Crystal record: C6HCl2N3O6 (C2)

This crystal was built from C6HBr2N3O6 (C2) by replacing Br by Cl.

The geometry is from HSE06+D3 (VASP, 520 eV cutoff) under symmetry constraints. Single-point runs followed with the hybrid PBE0 (VASP). Values from r2SCAN+D3(BJ) (our DFT code) and r2SCAN+rVV10 (our DFT code) follow a separate relaxation.

Computing times, on virtual CPUs of a shared AMD EPYC server
Method | k-points | One run
HSE06+D3 (VASP) | 3×3×3 | not given
r2SCAN+D3(BJ) (our DFT code) | 3×3×3 | 51 s on 1 CPU
r2SCAN+rVV10 (our DFT code) | 3×3×3 | 45 s on 1 CPU
PBE0 (VASP) | 2×2×2 | not given
HSE06+BSE (VASP) | 4×4×4 | not given
One run is the wall time to compute the 18-atom cell from scratch, at fixed geometry with those k-points, plus any analysis of its bands, orbitals and charges, which differs between methods. Semilocal runs correct the energies, forces and stresses of HSE06+D3 (VASP) for a coarse k-mesh, and a single run's time leaves them out. The time of a method with +BSE in its name includes its semilocal bands and screening, but not the run whose gap it borrows.

The formation energy's elemental references include diamond-cubic C. HSE06+D3 (VASP): In tests on layered crystals, this functional mostly had a layer's own lattice within 1%, but put the layers 2 to 3% too far apart. PBE0 is a global hybrid on PBE. PBE0 typically makes a semiconductor's gap 0.5 eV too wide. The HSE06+D3 k-mesh is coarse, which can put its gap about 0.05 eV off.

Property | Method and value
Band gap (eV) | HSE06+D3 gives 3.93, r2SCAN+D3(BJ) gives 2.95, r2SCAN+rVV10 gives 2.90, PBE0 gives 4.67
Formation energy (eV/atom) | r2SCAN+D3(BJ) gives −0.100, r2SCAN+rVV10 gives −0.106
Volume per atom (Å³) | HSE06+D3 gives 13.79, r2SCAN+D3(BJ) gives 13.36, r2SCAN+rVV10 gives 13.06

In HSE06+D3 the gap is indirect. Excitons were added by the Bethe-Salpeter equation (HSE06+BSE, in VASP), on r2SCAN bands moved rigidly to the gap of HSE06+D3. In tests, such excitons' binding energies lay 10 to 90% above those of published calculations. The ions are held still. In a polar crystal their screening weakens the real binding, at times severalfold if it is well under 1 eV. HSE06's gap is often 1 to 3 eV too narrow in a wide-gap crystal, and about 1 eV in a thin film, which puts the excitons too low by as much, and an index up to 15% too high. In HSE06+BSE, the lowest direct exciton's binding energy is 3.61 eV and the lowest bright exciton's energy is 2.72 eV. The binding energy counts from the smallest direct gap, and that exciton is dark or weak.

At 0 K, rVV10 in our DFT code finds no imaginary vibration at the zone centre.

{"space_group": "C2 (No. 5)", "abc_angstrom": [10.116, 8.001, 6.208], "angles": [90, 98.79, 90], "sites": [["H", "2b", 0, 0.5172, 0.5], ["C", "2b", 0, 0.0413, 0.5], ["C", "4c", 0.0716, 0.1222, 0.3566], ["C", "4c", 0.0692, 0.2969, 0.3598], ["C", "2b", 0, 0.3821, 0.5], ["N", "4c", 0.1365, 0.3989, 0.2146], ["N", "2b", 0, 0.8577, 0.5], ["O", "4c", 0.1506, 0.3397, 0.0382], ["O", "4c", 0.1719, 0.5387, 0.2774], ["O", "4c", 0.4185, 0.2887, 0.3645], ["Cl", "4c", 0.1592, 0.0068, 0.2005]]}